Relaxed structures: Bi6Te5Se

Biaxial strain was applied to Bi6Te5Se in the (0001) plane. Positive strain is tensile. The atoms and the rest of the lattice relaxed, so that the only stress is the imposed one.

Bi6Te5Se (P3m1), -1% biaxial strain in the (0001) plane, relaxed in PBE+D3(BJ) (VASP):
{"group": "P3m1", "cell": {"a": 4.344, "c": 23.918}, "sites": [["Bi", "1a", 0, 0, 0.1214], ["Bi", "1a", 0, 0, 0.867], ["Bi", "1b", "1/3", "2/3", 0.2915], ["Bi", "1b", "1/3", "2/3", 0.5399], ["Bi", "1c", "2/3", "1/3", 0.468], ["Bi", "1c", "2/3", "1/3", 0.7169], ["Se", "1b", "1/3", "2/3", 0.7913], ["Te", "1a", 0, 0, 0.3655], ["Te", "1a", 0, 0, 0.6431], ["Te", "1b", "1/3", "2/3", 0.0482], ["Te", "1c", "2/3", "1/3", 0.207], ["Te", "1c", "2/3", "1/3", 0.9401]]}

Bi6Te5Se (P3m1), -2% biaxial strain in the (0001) plane, relaxed in PBE+D3(BJ) (VASP):
{"group": "P3m1", "cell": {"a": 4.3, "c": 24.194}, "sites": [["Bi", "1a", 0, 0, 0.1216], ["Bi", "1a", 0, 0, 0.8671], ["Bi", "1b", "1/3", "2/3", 0.2914], ["Bi", "1b", "1/3", "2/3", 0.5398], ["Bi", "1c", "2/3", "1/3", 0.4679], ["Bi", "1c", "2/3", "1/3", 0.7169], ["Se", "1b", "1/3", "2/3", 0.7914], ["Te", "1a", 0, 0, 0.3654], ["Te", "1a", 0, 0, 0.643], ["Te", "1b", "1/3", "2/3", 0.0483], ["Te", "1c", "2/3", "1/3", 0.207], ["Te", "1c", "2/3", "1/3", 0.9402]]}

Bi6Te5Se (P3m1), -3% biaxial strain in the (0001) plane, relaxed in PBE+D3(BJ) (VASP):
{"group": "P3m1", "cell": {"a": 4.256, "c": 24.483}, "sites": [["Bi", "1a", 0, 0, 0.1217], ["Bi", "1a", 0, 0, 0.867], ["Bi", "1b", "1/3", "2/3", 0.2912], ["Bi", "1b", "1/3", "2/3", 0.5398], ["Bi", "1c", "2/3", "1/3", 0.4679], ["Bi", "1c", "2/3", "1/3", 0.7169], ["Se", "1b", "1/3", "2/3", 0.7915], ["Te", "1a", 0, 0, 0.3652], ["Te", "1a", 0, 0, 0.6431], ["Te", "1b", "1/3", "2/3", 0.0485], ["Te", "1c", "2/3", "1/3", 0.207], ["Te", "1c", "2/3", "1/3", 0.9401]]}

Bi6Te5Se (P3m1), -3% biaxial strain in the (0001) plane, other dimensions held, relaxed in PBE+D3(BJ) (VASP):
{"group": "P3m1", "cell": {"a": 4.256, "c": 23.647}, "sites": [["Bi", "1a", 0, 0, 0.1204], ["Bi", "1a", 0, 0, 0.8677], ["Bi", "1b", "1/3", "2/3", 0.292], ["Bi", "1b", "1/3", "2/3", 0.5411], ["Bi", "1c", "2/3", "1/3", 0.4672], ["Bi", "1c", "2/3", "1/3", 0.7165], ["Se", "1b", "1/3", "2/3", 0.7916], ["Te", "1a", 0, 0, 0.3678], ["Te", "1a", 0, 0, 0.6409], ["Te", "1b", "1/3", "2/3", 0.0454], ["Te", "1c", "2/3", "1/3", 0.2067], ["Te", "1c", "2/3", "1/3", 0.9426]]}
